Crystal record: CdMnTe2 (C2/m)

This crystal was derived from CaMnTe2 (R-3m; itself made from MnSe by substitution) by replacing Ca by Cd.

We optimised the atoms and lattice with plane-wave PBE in VASP, keeping the symmetry. For comparison we relaxed it with the machine-learned potential MACE-MPA-0.

Computing times, on virtual CPUs of a shared server
Method | k-points | One run
PBE (VASP) | 8×5×5 | 2.7 min on 6 CPUs
MACE-MPA-0 | n/a | under 1 s on 1 CPU
One run is the wall time to compute the 8-atom cell from scratch, at fixed geometry with those k-points, plus any analysis of its bands, orbitals and charges, which differs between methods.

The relaxed crystal lies within 0.1 Å of the higher symmetry R-3m. In a test of crystals so near a higher symmetry, about one in twenty had stopped over 1 meV per atom short of its minimum. The density of states is a broadened average over interpolated bands, and can be 20% or more from the value at the Fermi level itself. The formation energy's elemental references include antiferromagnetic fcc Mn. Bulk CdMnTe2 was computed with one antiparallel order, which can lower its symmetry. At its relaxed geometry under PBE, the parallel order ends about 45 meV per magnetic atom higher, and no other order was tried.

data_CdMnTe2
_symmetry_space_group_name_H-M 'C2/m'
_symmetry_Int_Tables_number 12
_cell_length_a 7.312
_cell_length_b 4.154
_cell_length_c 7.349
_cell_angle_alpha 90
_cell_angle_beta 108.8
_cell_angle_gamma 90
loop_
_atom_site_label
_atom_site_fract_x
_atom_site_fract_y
_atom_site_fract_z
Cd1 0 0.5 0.5
Mn1 0 0 0
Te1 0.7346 0 0.2267

Formation energy (eV/atom): PBE gives −0.174, MACE-MPA-0 gives −0.226
Volume per atom (Å³): PBE gives 26.41, MACE-MPA-0 gives 26.75
Bulk modulus (GPa): MACE-MPA-0 gives 47
Density of states within 0.4 eV of E_F (states/eV per atom): PBE gives 0.38

It has no band gap in PBE, and the states at the Fermi level are mainly Mn d and Te p.

A sample of this composition has been made, with a cell that fits F-43m (Soares, 2023).

At 0 K, MACE-MPA-0 finds no imaginary vibration in a supercell of 16 atoms.